Relaxed structures: Ru5Co3

In Ru5Co3, every Co atom was replaced by Ni or Rh. Each began in the structure of Ru5Co3, and the atoms and the lattice relaxed within its symmetry.

Ru5Co3 (Im-3m), spin-polarized, unstable to distortion according to a learned potential, relaxed in PBEsol (our DFT code) (doubtful):
{"group": "Im-3m", "cell": {"a": 5.851}, "sites": [["Co", "6b", 0, 0, 0.5], ["Ru", "2a", 0, 0, 0], ["Ru", "8c", 0.25, 0.25, 0.25]]}

Ru5Co3 (Im-3m), spin-polarized, unstable to distortion according to a learned potential, relaxed in AM05 (VASP):
{"group": "Im-3m", "cell": {"a": 5.824}, "sites": [["Co", "6b", 0, 0, 0.5], ["Ru", "2a", 0, 0, 0], ["Ru", "8c", 0.25, 0.25, 0.25]]}

Ru5Ni3 (Im-3m), spin-polarized, unstable to distortion according to a learned potential, relaxed in r2SCAN (our DFT code):
{"group": "Im-3m", "cell": {"a": 5.875}, "sites": [["Ni", "6b", 0, 0, 0.5], ["Ru", "2a", 0, 0, 0], ["Ru", "8c", 0.25, 0.25, 0.25]]}

Ru5Ni3 (Im-3m), spin-polarized, unstable to distortion according to a learned potential, relaxed in AM05 (VASP):
{"group": "Im-3m", "cell": {"a": 5.821}, "sites": [["Ni", "6b", 0, 0, 0.5], ["Ru", "2a", 0, 0, 0], ["Ru", "8c", 0.25, 0.25, 0.25]]}

Ru5Rh3 (Im-3m), spin-polarized, unstable to distortion according to a learned potential, relaxed in r2SCAN (our DFT code):
{"group": "Im-3m", "cell": {"a": 6.135}, "sites": [["Rh", "6b", 0, 0, 0.5], ["Ru", "2a", 0, 0, 0], ["Ru", "8c", 0.25, 0.25, 0.25]]}

Ru5Rh3 (Im-3m), spin-polarized, unstable to distortion according to a learned potential, relaxed in AM05 (VASP) (doubtful):
{"group": "Im-3m", "cell": {"a": 6.02}, "sites": [["Rh", "6b", 0, 0, 0.5], ["Ru", "2a", 0, 0, 0], ["Ru", "8c", 0.25, 0.25, 0.25]]}

Ru5Rh3 (Im-3m), held on the lattice of Ru5Co3, spin-polarized, relaxed in r2SCAN (our DFT code):
{"group": "Im-3m", "cell": {"a": 5.995}, "sites": [["Rh", "6b", 0, 0, 0.5], ["Ru", "2a", 0, 0, 0], ["Ru", "8c", 0.25, 0.25, 0.25]]}

Ru5Rh3 (Im-3m), held on the lattice of Ru5Co3, spin-polarized, relaxed in PBEsol (our DFT code):
{"group": "Im-3m", "cell": {"a": 5.851}, "sites": [["Rh", "6b", 0, 0, 0.5], ["Ru", "2a", 0, 0, 0], ["Ru", "8c", 0.25, 0.25, 0.25]]}

Ru5Rh3 (Im-3m), held on the lattice of Ru5Co3, spin-polarized, relaxed in AM05 (VASP) (doubtful):
{"group": "Im-3m", "cell": {"a": 5.824}, "sites": [["Rh", "6b", 0, 0, 0.5], ["Ru", "2a", 0, 0, 0], ["Ru", "8c", 0.25, 0.25, 0.25]]}
